Relaxed structures: Nb3Sn

In Nb3Sn, one Nb atom in 24 was replaced by Li, Pd or Pt. All runs used one cell of 32 atoms, in which the atoms and the lattice relaxed.

Li substituting for Nb in Nb3Sn (Pm-3n), 1 in 24, relaxed in r2SCAN:
{"group": "I-4m2", "cell": {"a": 10.597, "c": 10.599}, "sites": [["Li", "2d", 0, 0.5, 0.75], ["Nb", "2a", 0, 0, 0], ["Nb", "2b", 0, 0, 0.5], ["Nb", "2c", 0, 0.5, 0.25], ["Nb", "4e", 0, 0, 0.2461], ["Nb", "4f", 0, 0.5, 0.0087], ["Nb", "16j", 0.1254, 0.2468, 0.6206], ["Nb", "16j", 0.1269, 0.2489, 0.1247], ["Sn", "8i", 0, 0.2489, 0.3729], ["Sn", "8i", 0, 0.2535, 0.8742]]}

Li substituting for Nb in Nb3Sn (Pm-3n), 1 in 24, relaxed in PBEsol:
{"group": "I-4m2", "cell": {"a": 10.5, "c": 10.521}, "sites": [["Li", "2d", 0, 0.5, 0.75], ["Nb", "2a", 0, 0, 0], ["Nb", "2b", 0, 0, 0.5], ["Nb", "2c", 0, 0.5, 0.25], ["Nb", "4e", 0, 0, 0.2458], ["Nb", "4f", 0, 0.5, 0.0084], ["Nb", "16j", 0.1247, 0.2472, 0.621], ["Nb", "16j", 0.1267, 0.2487, 0.1246], ["Sn", "8i", 0, 0.249, 0.3728], ["Sn", "8i", 0, 0.2538, 0.8743]]}

Li substituting for Nb in Nb3Sn (Pm-3n), 1 in 24, relaxed in HSE06:
{"group": "I-4m2", "cell": {"a": 10.564, "c": 10.536}, "sites": [["Li", "2d", 0, 0.5, 0.75], ["Nb", "2a", 0, 0, 0], ["Nb", "2b", 0, 0, 0.5], ["Nb", "2c", 0, 0.5, 0.25], ["Nb", "4e", 0, 0, 0.2468], ["Nb", "4f", 0, 0.5, 0.0099], ["Nb", "16j", 0.1263, 0.2465, 0.6205], ["Nb", "16j", 0.1268, 0.2492, 0.1249], ["Sn", "8i", 0, 0.2486, 0.3736], ["Sn", "8i", 0, 0.2527, 0.8745]]}

Pd substituting for Nb in Nb3Sn (Pm-3n), 1 in 24, relaxed in r2SCAN:
{"group": "I-4m2", "cell": {"a": 10.581, "c": 10.591}, "sites": [["Nb", "2a", 0, 0, 0], ["Nb", "2b", 0, 0, 0.5], ["Nb", "2c", 0, 0.5, 0.25], ["Nb", "4e", 0, 0, 0.247], ["Nb", "4f", 0, 0.5, 0.0065], ["Nb", "16j", 0.1252, 0.2484, 0.623], ["Nb", "16j", 0.127, 0.2498, 0.1242], ["Pd", "2d", 0, 0.5, 0.75], ["Sn", "8i", 0, 0.2491, 0.374], ["Sn", "8i", 0, 0.2513, 0.8753]]}

Pd substituting for Nb in Nb3Sn (Pm-3n), 1 in 24, relaxed in PBEsol:
{"group": "I-4m2", "cell": {"a": 10.489, "c": 10.515}, "sites": [["Nb", "2a", 0, 0, 0], ["Nb", "2b", 0, 0, 0.5], ["Nb", "2c", 0, 0.5, 0.25], ["Nb", "4e", 0, 0, 0.2466], ["Nb", "4f", 0, 0.5, 0.0066], ["Nb", "16j", 0.1246, 0.2488, 0.6231], ["Nb", "16j", 0.1268, 0.2496, 0.1242], ["Pd", "2d", 0, 0.5, 0.75], ["Sn", "8i", 0, 0.2489, 0.3738], ["Sn", "8i", 0, 0.2515, 0.8752]]}

Pd substituting for Nb in Nb3Sn (Pm-3n), 1 in 24, relaxed in HSE06:
{"group": "I-4m2", "cell": {"a": 10.553, "c": 10.528}, "sites": [["Nb", "2a", 0, 0, 0], ["Nb", "2b", 0, 0, 0.5], ["Nb", "2c", 0, 0.5, 0.25], ["Nb", "4e", 0, 0, 0.2474], ["Nb", "4f", 0, 0.5, 0.0077], ["Nb", "16j", 0.126, 0.248, 0.6228], ["Nb", "16j", 0.1273, 0.2499, 0.1245], ["Pd", "2d", 0, 0.5, 0.75], ["Sn", "8i", 0, 0.2489, 0.3745], ["Sn", "8i", 0, 0.251, 0.8754]]}

Pd substituting for Nb in Nb3Sn (Pm-3n), 1 in 24, relaxed in HISS:
{"group": "I-4m2", "cell": {"a": 10.541, "c": 10.507}, "sites": [["Nb", "2a", 0, 0, 0], ["Nb", "2b", 0, 0, 0.5], ["Nb", "2c", 0, 0.5, 0.25], ["Nb", "4e", 0, 0, 0.2483], ["Nb", "4f", 0, 0.5, 0.007], ["Nb", "16j", 0.1263, 0.2479, 0.6229], ["Nb", "16j", 0.1269, 0.2501, 0.1243], ["Pd", "2d", 0, 0.5, 0.75], ["Sn", "8i", 0, 0.2492, 0.3748], ["Sn", "8i", 0, 0.2506, 0.8754]]}

Pt substituting for Nb in Nb3Sn (Pm-3n), 1 in 24, relaxed in r2SCAN:
{"group": "I-4m2", "cell": {"a": 10.576, "c": 10.592}, "sites": [["Nb", "2a", 0, 0, 0], ["Nb", "2b", 0, 0, 0.5], ["Nb", "2c", 0, 0.5, 0.25], ["Nb", "4e", 0, 0, 0.2477], ["Nb", "4f", 0, 0.5, 0.0047], ["Nb", "16j", 0.125, 0.2494, 0.6239], ["Nb", "16j", 0.127, 0.2501, 0.1242], ["Pt", "2d", 0, 0.5, 0.75], ["Sn", "8i", 0, 0.2492, 0.3744], ["Sn", "8i", 0, 0.2499, 0.8761]]}

Pt substituting for Nb in Nb3Sn (Pm-3n), 1 in 24, relaxed in PBEsol:
{"group": "I-4m2", "cell": {"a": 10.485, "c": 10.514}, "sites": [["Nb", "2a", 0, 0, 0], ["Nb", "2b", 0, 0, 0.5], ["Nb", "2c", 0, 0.5, 0.25], ["Nb", "4e", 0, 0, 0.2474], ["Nb", "4f", 0, 0.5, 0.0051], ["Nb", "16j", 0.1245, 0.2498, 0.6241], ["Nb", "16j", 0.1267, 0.2499, 0.1243], ["Pt", "2d", 0, 0.5, 0.75], ["Sn", "8i", 0, 0.249, 0.3744], ["Sn", "8i", 0, 0.2499, 0.8762]]}

Pt substituting for Nb in Nb3Sn (Pm-3n), 1 in 24, relaxed in HSE06:
{"group": "I-4m2", "cell": {"a": 10.544, "c": 10.534}, "sites": [["Nb", "2a", 0, 0, 0], ["Nb", "2b", 0, 0, 0.5], ["Nb", "2c", 0, 0.5, 0.25], ["Nb", "4e", 0, 0, 0.2481], ["Nb", "4f", 0, 0.5, 0.0056], ["Nb", "16j", 0.1257, 0.2491, 0.6238], ["Nb", "16j", 0.1273, 0.2502, 0.1244], ["Pt", "2d", 0, 0.5, 0.75], ["Sn", "8i", 0, 0.2492, 0.3748], ["Sn", "8i", 0, 0.2497, 0.8762]]}

Pt substituting for Nb in Nb3Sn (Pm-3n), 1 in 24, relaxed in HISS:
{"group": "I-4m2", "cell": {"a": 10.525, "c": 10.524}, "sites": [["Nb", "2a", 0, 0, 0], ["Nb", "2b", 0, 0, 0.5], ["Nb", "2c", 0, 0.5, 0.25], ["Nb", "4e", 0, 0, 0.2488], ["Nb", "4f", 0, 0.5, 0.0044], ["Nb", "16j", 0.1257, 0.2492, 0.6238], ["Nb", "16j", 0.1267, 0.2502, 0.1242], ["Pt", "2d", 0, 0.5, 0.75], ["Sn", "8i", 0, 0.2495, 0.8761], ["Sn", "8i", 0, 0.2496, 0.375]]}
